Ti2Ni2SiGe (Pmc21)

This crystal was modelled from TiNiSi (Pnma) by making a 4 + 4 superlattice of Si and Ge (001) planes.

Method
The DFT code relaxed the cell in r2SCAN, with the DFT code's soft PAW datasets, plane waves to 500 eV, Gaussian smearing of 0.1 eV. A copy was also relaxed with PBEsol and the machine-learned potential PET-OMat-S.

Computing times, on virtual CPUs of a shared Intel Xeon server
Method | k-points | One run
r2SCAN | 6×3×2 | 3.1 min on 2 CPUs
PBEsol | 6×3×2 | 2.7 min on 1 CPU
r2SCAN+rVV10 | 6×3×2 | 1.7 min on 2 CPUs
HSE06 | 6×3×2 | 2.9 min on 8 CPUs
PET-OMat-S | n/a | 1.2 s on 1 CPU
One run is the wall time to compute the 24-atom cell from scratch, at fixed geometry with those k-points, plus any analysis of its bands, orbitals and charges, which differs between methods.

The properties listed below are for a state with no moment on Ni.

Structure
data_Ti2Ni2SiGe
_symmetry_space_group_name_H-M 'Pmc21'
_symmetry_Int_Tables_number 26
_cell_length_a 3.681
_cell_length_b 14.07
_cell_length_c 6.178
_cell_angle_alpha 90
_cell_angle_beta 90
_cell_angle_gamma 90
loop_
_atom_site_label
_atom_site_fract_x
_atom_site_fract_y
_atom_site_fract_z
Ge1 0.5 0.1886 0.7395
Si1 0.5 0.3178 0.236
Ge2 0 0.0652 0.2555
Si2 0 0.5638 0.2691
Ti1 0.5 0.0324 0.9706
Ti2 0.5 0.4666 0.4828
Ti3 0 0.2209 0.026
Ti4 0 0.7135 0.0208
Ni1 0.5 0.65 0.3667
Ni2 0.5 0.1606 0.355
Ni3 0 0.0963 0.6349
Ni4 0 0.4065 0.1432

Properties
Property | r2SCAN | PBEsol | PET-OMat-S
Formation energy (eV/atom) | −0.789 | −0.834 | −0.741
Volume per atom (Å³) | 13.33 | 13.14 | 13.59
Bulk modulus (GPa) | n/a | 181 | 160
Shear modulus (GPa) | n/a | 102 | 80
Debye temperature from elasticity (K) | n/a | 550 | 492

It has no band gap in r2SCAN.

Stability
At 0 K, PBEsol finds no imaginary vibration at the zone centre.